Computed properties of Cu4Sn2Te5S (P1)

This crystal was modelled from Cu2SnS3 (Cc) by replacing 83.3% of the S by Te in an ordered pattern.

Structure relaxed by PBEsol in the program GPAW. Relaxed separately: the machine-learned potential SevenNet-0 and r2SCAN (VASP).

Computing times, on virtual CPUs of a shared Intel Xeon server
Method | k-points | One run
PBEsol (GPAW) | 6×6×5 | 4.3 min on 8 CPUs
r2SCAN (VASP) | 6×6×5 | not given
SevenNet-0 | n/a | under 1 s on 1 CPU
One run is the wall time to compute the 12-atom cell from scratch, at fixed geometry with those k-points, plus any analysis of its bands, orbitals and charges, which differs between methods.

The formation energy's elemental references include the S8 molecule. The density of states is a broadened average over interpolated bands, and can be 20% or more from the value at the Fermi level itself.

The crystal is triclinic (P1). Its primitive cell in POSCAR format:
Cu4Sn2Te5S
1.0
3.6246 -6.3132 -0.0011
3.6408 6.3226 0.0066
-2.4219 0.001 6.8889
Te S Cu Sn
5 1 4 2
Direct
0.5428 0.7384 0.8986
0.7433 0.5484 0.3985
0.3592 0.8997 0.3699
0.8974 0.3665 0.873
0.0081 0.1648 0.3694
0.178 0.0106 0.8763
0.9465 0.0802 0.9995
0.105 0.941 0.552
0.7476 0.2392 0.5085
0.232 0.7691 0.9983
0.5496 0.3706 0.9853
0.3961 0.5772 0.4894

Property | PBEsol | SevenNet-0 | r2SCAN
Formation energy (eV/atom) | −0.136 | −0.192 | n/a
Volume per atom (Å³) | 26.36 | 27.87 | 27.08
Bulk modulus (GPa) | n/a | 45 | n/a
Density of states within 0.4 eV of E_F (states/eV per atom) | 0.27 | n/a | 0.20

It has no band gap in PBEsol, and the states at the Fermi level are mainly Te p and Cu d.

At 0 K, SevenNet-0 finds no imaginary vibration at the zone centre. Its PBEsol energy of mixing from Cu2SnS3 and Cu2SnTe3 in the Cc structure is +13 meV/atom.